Orthorhombic CdGePSb from first principles

This crystal was modelled from CdGePAs (I212121) by replacing As by Sb.

Method
r2SCAN: meta-GGA DFT (VASP), gave the structure
HSE06: hybrid DFT (VASP), at the r2SCAN geometry
PBEsol: plane-wave DFT (VASP), relaxed for itself
PET-OMat-S: machine-learned potential, relaxed for itself

Computing times, on virtual CPUs of a shared AMD EPYC server
Method | k-points | One run
r2SCAN (VASP) | 6×6×6 | not given
r2SCAN (GPAW) | 6×6×6 | 4.6 min on 8 CPUs
PBEsol (VASP) | 6×6×6 | not given
TASK (VASP) | 6×6×6 | not given
HSE06 (VASP) | 4×4×4 | not given
PET-OMat-S | n/a | under 1 s on 1 CPU
One run is the wall time to compute the 8-atom cell from scratch, at fixed geometry with those k-points, plus any analysis of its bands, orbitals and charges, which differs between methods.

Spin-orbit coupling is left out of the properties listed below, though the crystal holds Sb. The formation energy's elemental references include orthorhombic P.

Structure
data_CdGePSb
_symmetry_space_group_name_H-M 'I212121'
_symmetry_Int_Tables_number 24
_cell_length_a 5.962
_cell_length_b 6.162
_cell_length_c 11.65
_cell_angle_alpha 90
_cell_angle_beta 90
_cell_angle_gamma 90
loop_
_atom_site_label
_atom_site_fract_x
_atom_site_fract_y
_atom_site_fract_z
P1 0.25 0.4598 0
Ge1 0 0.25 0.1139
Sb1 0.2373 0 0.25
Cd1 0 0.25 0.6044

Cd has 2 P at 2.63 and 2 Sb at 2.78 Å; Ge has 2 P at 2.38 and 2 Sb at 2.62 Å.

Properties
Property | Method and value
Band gap (eV) | r2SCAN gives 0.17, HSE06 gives 0.51, PBEsol gives 0.00
Formation energy (eV/atom) | r2SCAN gives −0.035, PBEsol gives 0.035, PET-OMat-S gives 0.010
Volume per atom (Å³) | r2SCAN gives 26.75, PBEsol gives 26.31, PET-OMat-S gives 27.68
Bulk modulus (GPa) | PET-OMat-S gives 48

The r2SCAN gap is so narrow that the bands may be crossed or inverted.

Stability
At 0 K, PET-OMat-S finds no imaginary vibration in a supercell of 64 atoms.